Relaxed structures: Cu2FeSnS4

A uniaxial stress strained Cu2FeSnS4 along [110]. Positive strain is tensile. The atoms and the rest of the lattice relaxed, so that the only stress is the imposed one.

Cu2FeSnS4 (I-42m), spin-polarized, relaxed in PBE (GPAW):
{"group": "I-42m", "cell": {"a": 5.484, "c": 10.746}, "sites": [["Cu", "4d", 0, 0.5, 0.25], ["Fe", "2a", 0, 0, 0], ["S", "8i", 0.2339, 0.2339, 0.8683], ["Sn", "2b", 0, 0, 0.5]]}

Cu2FeSnS4 (I-42m), +1.5% uniaxial strain along [110], spin-polarized, relaxed in PBE (GPAW):
{"group": "Fmm2", "cell": {"a": 7.756, "b": 7.872, "c": 10.642}, "sites": [["Cu", "8b", 0.25, 0.25, 0.2509], ["Fe", "4a", 0, 0, 0.0001], ["S", "8c", 0, 0.2334, 0.1312], ["S", "8d", 0.2344, 0, 0.8673], ["Sn", "4a", 0, 0, 0.5011]]}

Cu2FeSnS4 (I-42m), +1.5% uniaxial strain along [110], spin-polarized, relaxed in LDA (SIESTA):
{"group": "Fmm2", "cell": {"a": 7.579, "b": 7.702, "c": 10.281}, "sites": [["Cu", "8b", 0.25, 0.25, 0.251], ["Fe", "4a", 0, 0, 0.9999], ["S", "8c", 0, 0.2242, 0.1331], ["S", "8d", 0.2268, 0, 0.8648], ["Sn", "4a", 0, 0, 0.5021]]}

Cu2FeSnS4 (I-42m), +3% uniaxial strain along [110], spin-polarized, relaxed in PBE (GPAW):
{"group": "Fmm2", "cell": {"a": 7.757, "b": 7.989, "c": 10.537}, "sites": [["Cu", "8b", 0.25, 0.25, 0.2518], ["Fe", "4a", 0, 0, 0.0003], ["S", "8c", 0, 0.2328, 0.1307], ["S", "8d", 0.2348, 0, 0.8663], ["Sn", "4a", 0, 0, 0.5023]]}

Cu2FeSnS4 (I-42m), +3% uniaxial strain along [110], spin-polarized, relaxed in LDA (SIESTA):
{"group": "Fmm2", "cell": {"a": 7.57, "b": 7.816, "c": 10.177}, "sites": [["Cu", "8b", 0.25, 0.25, 0.252], ["Fe", "4a", 0, 0, 0.9995], ["S", "8c", 0, 0.2224, 0.1324], ["S", "8d", 0.2278, 0, 0.8635], ["Sn", "4a", 0, 0, 0.5045]]}

Cu2FeSnS4 (I-42m), +4.5% uniaxial strain along [110], spin-polarized, relaxed in PBE (GPAW):
{"group": "Fmm2", "cell": {"a": 7.758, "b": 8.105, "c": 10.432}, "sites": [["Cu", "8b", 0.25, 0.25, 0.2525], ["Fe", "4a", 0, 0, 0.0003], ["S", "8c", 0, 0.2316, 0.1303], ["S", "8d", 0.2351, 0, 0.8652], ["Sn", "4a", 0, 0, 0.5037]]}

Cu2FeSnS4 (I-42m), +4.5% uniaxial strain along [110], spin-polarized, relaxed in LDA (SIESTA):
{"group": "Fmm2", "cell": {"a": 7.564, "b": 7.93, "c": 10.066}, "sites": [["Cu", "8b", 0.25, 0.25, 0.2529], ["Fe", "4a", 0, 0, 0.9994], ["S", "8c", 0, 0.2208, 0.1317], ["S", "8d", 0.2286, 0, 0.8622], ["Sn", "4a", 0, 0, 0.5068]]}

Cu2FeSnS4 (I-42m), +4.5% uniaxial strain along [110], other dimensions held, spin-polarized, relaxed in PBE (GPAW):
{"group": "Fmm2", "cell": {"a": 7.756, "b": 8.105, "c": 10.746}, "sites": [["Cu", "8b", 0.25, 0.25, 0.2521], ["Fe", "4a", 0, 0, 0.0006], ["S", "8c", 0, 0.2318, 0.1297], ["S", "8d", 0.235, 0, 0.8663], ["Sn", "4a", 0, 0, 0.5032]]}

Cu2FeSnS4 (I-42m), +4.5% uniaxial strain along [110], other dimensions held, spin-polarized, relaxed in LDA (SIESTA):
{"group": "Fmm2", "cell": {"a": 7.588, "b": 7.93, "c": 10.386}, "sites": [["Cu", "8b", 0.25, 0.25, 0.2525], ["Fe", "4a", 0, 0, 0.9999], ["S", "8c", 0, 0.2217, 0.1316], ["S", "8d", 0.2283, 0, 0.8633], ["Sn", "4a", 0, 0, 0.5053]]}
